Relaxed structures: Mn3Al10

In Mn3Al10, one Al atom in 20 (13-fold site) was replaced by Si or Ga. All runs used one cell of 26 atoms, in which the atoms and the lattice relaxed.

Mn3Al10 (P63/mmc), spin-polarized, relaxed in HSE06 (doubtful):
{"group": "P6_3/mmc", "cell": {"a": 7.72, "c": 7.919}, "sites": [["Al", "2a", 0, 0, 0], ["Al", "6h", 0.0832, 0.5416, 0.25], ["Al", "12k", 0.2088, 0.4176, 0.5645], ["Mn", "6h", 0.1189, 0.2377, 0.25]]}

Si substituting for Al (13-fold site) in Mn3Al10 (P63/mmc), 1 in 20, spin-polarized, relaxed in r2SCAN:
26
Lattice="7.4831 0 0 -3.7416 6.498 -0.0024 0 -0.0028 7.8165" pbc="T T T"
Al 0 0.009 0.003
Al 2.272 1.322 0.486
Al 5.211 1.322 0.486
Al 3.742 3.871 0.471
Al -1.397 3.529 1.948
Al 1.397 3.529 1.948
Mn 0 1.556 2
Mn -2.412 5.73 1.957
Mn 2.412 5.73 1.957
Al 0 5.929 1.957
Al 2.273 1.318 3.417
Al 5.21 1.318 3.417
Al 3.742 3.848 3.421
Al 3.742 6.464 3.91
Si 0 2.489 4.393
Al -1.457 5.185 4.394
Al 1.457 5.185 4.394
Al 3.742 0.568 5.849
Al 2.334 2.98 5.849
Al 5.149 2.98 5.849
Mn 1.315 0.801 5.856
Mn 6.168 0.801 5.856
Mn 3.742 4.95 5.858
Al -1.467 5.191 7.323
Al 1.467 5.191 7.323
Al 0 2.641 7.354

Si substituting for Al (13-fold site) in Mn3Al10 (P63/mmc), 1 in 20, spin-polarized, relaxed in PBEsol:
26
Lattice="7.4298 0 0 -3.7149 6.4835 0.0056 0 0.0066 7.6784" pbc="T T T"
Al 0 0.01 0.005
Al 2.23 1.3 0.501
Al 5.2 1.3 0.501
Al 3.715 3.899 0.489
Al -1.381 3.522 1.93
Al 1.381 3.522 1.93
Mn -2.368 5.691 1.925
Mn 2.368 5.691 1.925
Al 0 5.915 1.929
Mn 0 1.584 1.976
Al 2.233 1.293 3.335
Al 5.196 1.293 3.335
Al 3.715 3.883 3.349
Al 3.715 6.448 3.838
Si 0 2.441 4.344
Al -1.46 5.202 4.343
Al 1.46 5.202 4.343
Al 3.715 0.577 5.738
Mn 1.317 0.835 5.749
Mn 6.113 0.835 5.749
Al 2.321 2.986 5.745
Al 5.109 2.986 5.745
Mn 3.715 4.921 5.759
Al 0 2.617 7.205
Al -1.482 5.207 7.181
Al 1.482 5.207 7.181

Si substituting for Al (13-fold site) in Mn3Al10 (P63/mmc), 1 in 20, spin-polarized, relaxed in HSE06 (doubtful):
26
Lattice="7.7594 0 0 -3.8797 6.6992 -0.0114 0 -0.0138 7.8451" pbc="T T T"
Al 0 0.008 0.009
Al 2.438 1.406 0.506
Al 5.321 1.406 0.506
Al 3.88 3.906 0.49
Al -1.468 3.63 1.939
Al 1.468 3.63 1.939
Mn 0 1.611 1.999
Mn -2.494 5.906 1.96
Mn 2.494 5.906 1.96
Al 0 6.134 1.974
Al 2.437 1.393 3.415
Al 5.322 1.393 3.415
Al 3.88 3.879 3.406
Al 0 -0.007 3.93
Si 0 2.717 4.43
Al -1.435 5.283 4.417
Al 1.435 5.283 4.417
Al 3.88 0.541 5.879
Mn 1.387 0.794 5.891
Mn 6.372 0.794 5.891
Al 2.395 3.068 5.852
Al 5.365 3.068 5.852
Mn 3.88 5.089 5.862
Al 0 2.801 7.344
Al -1.454 5.288 7.323
Al 1.454 5.288 7.323

Ga substituting for Al (13-fold site) in Mn3Al10 (P63/mmc), 1 in 20, spin-polarized, relaxed in r2SCAN:
26
Lattice="7.5057 0 0 -3.7528 6.4889 -0.0024 0 -0.0029 7.847" pbc="T T T"
Al 3.753 6.485 0
Al 2.277 1.308 0.489
Al 5.228 1.308 0.489
Al 3.753 3.86 0.487
Al -1.393 3.524 1.949
Al 1.393 3.524 1.949
Mn 0 1.535 1.957
Mn -2.419 5.72 1.964
Mn 2.419 5.72 1.964
Al 0 5.923 1.964
Al 2.28 1.317 3.43
Al 5.225 1.317 3.43
Al 3.753 3.858 3.43
Al 0 0.007 3.925
Ga 0 2.654 4.42
Al -1.48 5.181 4.409
Al 1.48 5.181 4.409
Al 3.753 0.555 5.876
Mn 1.336 0.758 5.891
Mn 6.17 0.758 5.891
Al 2.362 2.958 5.89
Al 5.144 2.958 5.89
Mn 3.753 4.947 5.88
Al 0 2.623 7.364
Al -1.476 5.171 7.355
Al 1.476 5.171 7.355

Ga substituting for Al (13-fold site) in Mn3Al10 (P63/mmc), 1 in 20, spin-polarized, relaxed in PBEsol:
26
Lattice="7.4491 0 0 -3.7246 6.4504 -0.0001 0 -0.0001 7.7255" pbc="T T T"
Al 2.233 1.285 0.498
Al 5.216 1.285 0.498
Al 3.725 3.871 0.498
Mn 0 1.548 1.927
Al -1.382 3.501 1.925
Al 1.382 3.501 1.925
Mn -2.376 5.672 1.936
Mn 2.376 5.672 1.936
Al 0 5.89 1.937
Al 2.235 1.294 3.361
Al 5.214 1.294 3.361
Al 3.725 3.871 3.365
Al 0 0.006 3.864
Ga 0 2.598 4.371
Al -1.494 5.167 4.361
Al 1.494 5.167 4.361
Al 3.725 0.553 5.785
Mn 1.345 0.778 5.797
Mn 6.104 0.778 5.797
Al 2.342 2.946 5.797
Al 5.107 2.946 5.797
Mn 3.725 4.888 5.788
Al 0 2.578 7.232
Al -1.491 5.16 7.226
Al 1.491 5.16 7.226
Al 3.725 6.445 7.724

Ga substituting for Al (13-fold site) in Mn3Al10 (P63/mmc), 1 in 20, spin-polarized, relaxed in HSE06 (doubtful):
26
Lattice="7.7705 0 0 -3.8853 6.6999 -0.0099 0 -0.012 7.8944" pbc="T T T"
Al 3.885 6.693 -0.006
Al 2.439 1.392 0.512
Al 5.331 1.392 0.512
Al 3.885 3.896 0.501
Mn 0 1.595 1.973
Al -1.472 3.625 1.95
Al 1.472 3.625 1.95
Mn -2.497 5.907 1.967
Mn 2.497 5.907 1.967
Al 0 6.142 1.978
Al 2.441 1.394 3.434
Al 5.329 1.394 3.434
Al 3.885 3.889 3.43
Al 0 -0.003 3.949
Al -1.458 5.303 4.447
Al 1.458 5.303 4.447
Ga 0 2.839 4.453
Al 3.885 0.534 5.917
Mn 1.393 0.773 5.931
Mn 6.377 0.773 5.931
Al 2.423 3.059 5.919
Al 5.348 3.059 5.919
Mn 3.885 5.093 5.906
Al 0 2.797 7.381
Al -1.454 5.284 7.374
Al 1.454 5.284 7.374
